Relaxed structures: Hf2VS3Se3

One point defect at a time was put into Hf2VS3Se3: Se vacancy (site 2 of 3); Hf vacancy (next to 3 S and 3 Se); S-on-Hf antisite (next to 4 S and 2 Se). The perfect cell has 36 atoms. Its lattice was held, and the atoms relaxed.

Hf2VS3Se3 (P1), spin-polarized, relaxed in rVV10:
36
Lattice="-0.0039 7.2415 5.9468 0.0039 7.2415 -5.9468 -9.4368 -1.8104 0.0059" pbc="T T T"
S -4.093 7.241 -4.568
S -7.311 5.431 -4.462
Se -1.155 5.431 -4.317
Se -5.164 1.81 -1.618
Se -5.164 5.431 -1.618
Se -5.164 9.052 -1.618
Se -2.196 3.621 -1.521
Se -2.196 7.242 -1.521
Se -2.196 10.862 -1.521
S -8.395 3.621 -1.434
S -8.395 7.241 -1.434
S -8.395 10.862 -1.434
Hf -6.242 0 0.045
Hf -0.005 0 0.001
Hf -6.242 3.621 0.045
Hf -0.005 3.621 0.001
Hf -6.242 7.242 0.045
Hf -0.005 7.242 0.001
Hf -6.242 10.862 0.045
Hf -0.005 10.862 0.001
V -3.176 1.81 0.057
V -3.176 5.431 0.057
V -3.176 9.051 0.057
V -3.176 12.672 0.057
S -4.097 3.621 1.379
S -4.097 7.241 1.379
S -4.097 10.862 1.379
S -7.315 1.811 1.485
S -7.315 5.431 1.485
S -7.315 9.052 1.485
Se -1.159 1.81 1.629
Se -1.159 5.431 1.629
Se -1.159 9.052 1.629
Se -5.168 5.431 4.329
Se -2.2 7.242 4.426
S -8.398 7.241 4.513

A neutral Se vacancy (site 2 of 3) in Hf2VS3Se3 (P1), 36-atom cell, spin-polarized, relaxed in rVV10:
35
Lattice="-0.0039 7.2415 5.9468 0.0039 7.2415 -5.9468 -9.4368 -1.8104 0.0059" pbc="T T T"
Hf -0.044 7.255 -5.903
S -7.303 5.423 -4.463
S -4.133 7.243 -4.517
Se -1.14 5.434 -4.298
Se -1.131 9.042 -4.271
Se -5.192 1.759 -1.691
Se -5.052 5.413 -1.603
Se -5.083 9.103 -1.629
Se -2.204 3.644 -1.505
Se -2.223 10.844 -1.5
S -8.441 10.858 -1.461
S -8.427 3.675 -1.415
S -8.4 7.19 -1.405
Hf -6.246 3.514 -0.078
Hf -6.242 -0.02 0.008
V -3.168 1.691 0.02
Hf -0.031 3.592 0.041
Hf -6.112 7.307 -0.017
Hf -6.366 10.91 -0.033
Hf -0.032 10.852 0.023
V -3.178 12.804 0.03
V -3.31 5.08 0.19
Hf -9.147 5.45 0.198
V -3.333 9.41 0.199
S -3.952 7.243 1.194
S -7.285 9.047 1.435
S -4.194 10.997 1.448
S -7.284 1.82 1.466
S -4.177 3.49 1.457
S -7.169 5.434 1.522
Se -1.202 5.469 1.536
Se -1.209 9.021 1.549
Se -5.193 5.448 4.302
Se -2.178 7.232 4.373
S -8.442 7.243 4.524

A neutral Hf vacancy (next to 3 S and 3 Se) in Hf2VS3Se3 (P1), 36-atom cell, spin-polarized, relaxed in rVV10:
35
Lattice="-0.0039 7.2415 5.9468 0.0039 7.2415 -5.9468 -9.4368 -1.8104 0.0059" pbc="T T T"
S -4.077 7.231 -4.617
S -7.104 5.435 -4.354
Se -1.256 5.474 -4.386
Se -5.087 1.808 -1.56
Se -5.157 5.445 -1.562
Se -2.147 7.115 -1.617
S -8.373 3.615 -1.456
Se -2.224 3.557 -1.511
Se -5.093 9.049 -1.537
S -8.347 10.828 -1.468
Se -2.274 10.849 -1.453
S -8.403 7.239 -1.434
V -2.981 5.496 -0.178
Hf -9.367 1.69 -0.08
Hf -9.418 9.187 -0.051
V -2.942 12.938 -0.134
Hf -6.38 -0.092 0.015
Hf -6.252 3.543 0.021
Hf -9.354 5.419 0.004
Hf -6.422 10.922 0.046
Hf -6.278 7.247 0.094
V -3.211 1.864 0.317
V -3.382 9.195 0.287
S -4.078 7.212 1.344
S -4.145 3.6 1.428
S -7.362 1.8 1.49
Se -1.215 1.799 1.537
S -7.337 5.403 1.503
S -7.385 9.047 1.509
Se -1.22 9.058 1.518
S -4.164 10.756 1.506
Se -1.25 5.427 1.56
Se -5.144 5.422 4.375
S -8.393 7.228 4.494
Se -2.072 7.251 4.459

A neutral S-on-Hf antisite (next to 4 S and 2 Se) in Hf2VS3Se3 (P1), 36-atom cell, spin-polarized, relaxed in rVV10:
36
Lattice="-0.0039 7.2415 5.9468 0.0039 7.2415 -5.9468 -9.4368 -1.8104 0.0059" pbc="T T T"
S -4.179 7.248 -4.845
S -7.374 5.409 -4.432
Se -1.192 5.439 -4.311
Se -5.125 1.82 -1.554
Se -5.222 5.356 -1.59
Se -5.173 9.125 -1.581
Se -2.187 10.854 -1.572
Se -2.212 3.651 -1.55
S -8.433 7.244 -1.461
Se -2.261 7.206 -1.49
S -8.399 3.606 -1.417
S -8.36 10.828 -1.414
S -5.867 -0.01 -0.268
Hf -0.086 7.248 -0.05
Hf -9.335 1.777 0.047
Hf -6.192 7.206 0.022
Hf -9.385 8.996 0.022
V -2.926 12.558 -0.011
V -3.091 2.029 0.085
V -3.105 5.294 0.081
V -3.276 9.209 0.093
Hf -6.355 3.631 0.18
Hf -6.355 10.894 0.2
S -4.096 7.254 1.328
S -4.113 10.88 1.443
S -7.373 1.843 1.527
S -4.13 3.616 1.463
S -7.364 5.486 1.497
S -7.359 8.994 1.524
Se -1.173 1.772 1.634
Se -1.191 5.435 1.635
Se -1.173 9.043 1.606
Se -5.161 5.414 4.394
Se -2.188 7.21 4.459
S -8.522 7.259 4.452
Hf -9.369 5.474 5.91
